Relaxed structures: CdMnTe2

In CdMnTe2, every Cd atom was replaced by Mg, Zn or Hg. Each began in the structure of CdMnTe2, and the atoms and the lattice relaxed within its symmetry.

CdMnTe2 (Cm), spin-polarized, relaxed in PBE (CP2K):
{"group": "Cm", "cell": {"a": 7.898, "b": 4.602, "c": 7.917, "beta": 109.48}, "sites": [["Cd", "2a", 0.0021, 0, 0.0038], ["Mn", "2a", 0.4983, 0, 0.4955], ["Te", "2a", 0.1202, 0.5, 0.8626], ["Te", "2a", 0.1295, 0, 0.3881]]}

MgMnTe2 (Cm), spin-polarized, relaxed in PBEsol (VASP):
{"group": "Cm", "cell": {"a": 7.655, "b": 4.49, "c": 7.727, "beta": 109.26}, "sites": [["Mg", "2a", 0.0016, 0, 0.0024], ["Mn", "2a", 0.4994, 0, 0.4971], ["Te", "2a", 0.1198, 0.5, 0.8643], ["Te", "2a", 0.1292, 0, 0.3862]]}

ZnMnTe2 (Cm), spin-polarized, relaxed in PBE (CP2K):
{"group": "Cm", "cell": {"a": 7.594, "b": 4.432, "c": 7.718, "beta": 109.17}, "sites": [["Mn", "2a", 0.0005, 0.5, 0.5015], ["Te", "2a", 0.1239, 0, 0.3699], ["Te", "2a", 0.1251, 0.5, 0.878], ["Zn", "2a", 0.0005, 0, 0.0006]]}

HgMnTe2 (Cm), held on the lattice of CdMnTe2, spin-polarized, relaxed in PBEsol (VASP):
{"group": "Cm", "cell": {"a": 7.699, "b": 4.513, "c": 7.739, "beta": 109.36}, "sites": [["Hg", "2a", 0.0019, 0, 0.0061], ["Mn", "2a", 0.4992, 0, 0.4937], ["Te", "2a", 0.1172, 0.5, 0.8586], ["Te", "2a", 0.1317, 0, 0.3916]]}

HgMnTe2 (Cm), held on the lattice of CdMnTe2, spin-polarized, relaxed in PBE (CP2K):
{"group": "Cm", "cell": {"a": 7.897, "b": 4.602, "c": 7.917, "beta": 109.47}, "sites": [["Hg", "2a", 0.0018, 0, 0.0053], ["Mn", "2a", 0.4986, 0, 0.494], ["Te", "2a", 0.1186, 0.5, 0.8599], ["Te", "2a", 0.1311, 0, 0.3908]]}
